Mg2YVO6 (Cc)

Mg2YVO6 was derived from Mg2InVO6 (Cc; itself made from MgSiO3 by substitution) by replacing In by Y.

Method
PBE: plane-wave DFT (VASP), gave the structure
PBEsol0: hybrid DFT (VASP), at the PBE geometry
PET-OMat-S: machine-learned potential, relaxed for itself
r2SCAN+rVV10: meta-GGA DFT (VASP), at the PBE geometry

Computing times, on virtual CPUs of a shared server
Method | k-points | One run
PBE (VASP) | 3×3×4 | 4.9 min on 1 CPU
r2SCAN+rVV10 (VASP) | 3×3×4 | 7.2 min on 2 CPUs
PBEsol0 (VASP) | 2×2×2 | 3.8 min on 12 CPUs
PET-OMat-S | n/a | under 1 s on 1 CPU
One run is the wall time to compute the 20-atom cell from scratch, at fixed geometry with those k-points, plus any analysis of its bands, orbitals and charges, which differs between methods.

Structure
Monoclinic, Cc (No. 9), with a = 11.196 Å, b = 8.244 Å, c = 5.914 Å, β = 111.3°
O 4a (0.3741, 0.053, 0.042), 4a (0.3148, 0.613, 0.203), 4a (0.1514, 0.245, 0.275), 4a (0.1612, 0.565, 0.450), 4a (0.0720, 0.109, 0.631), 4a (0.4004, 0.337, 0.390)
Mg 4a (0.0051, 0.695, 0.260), 4a (0.0014, 0.078, 0.256)
V 4a (0.2442, 0.419, 0.313)
Y 4a (0.2755, 0.125, 0.679)

Y has 5 O at 2.11 to 2.49 Å; V has 6 O at 1.74 to 2.17 Å.

Properties
Band gap (eV): PBE gives 2.21, PBEsol0 gives 4.30, r2SCAN+rVV10 gives 2.44
Formation energy (eV/atom): PBE gives −2.709
Volume per atom (Å³): PBE gives 12.71, PET-OMat-S gives 12.83
Harmonic-mean hole mass (m_e): PBE gives 5.42

In PBE the gap is indirect; the valence edge is mainly O p; the conduction edge is mainly V d.

Stability
At 0 K, PET-OMat-S finds it unstable against strain.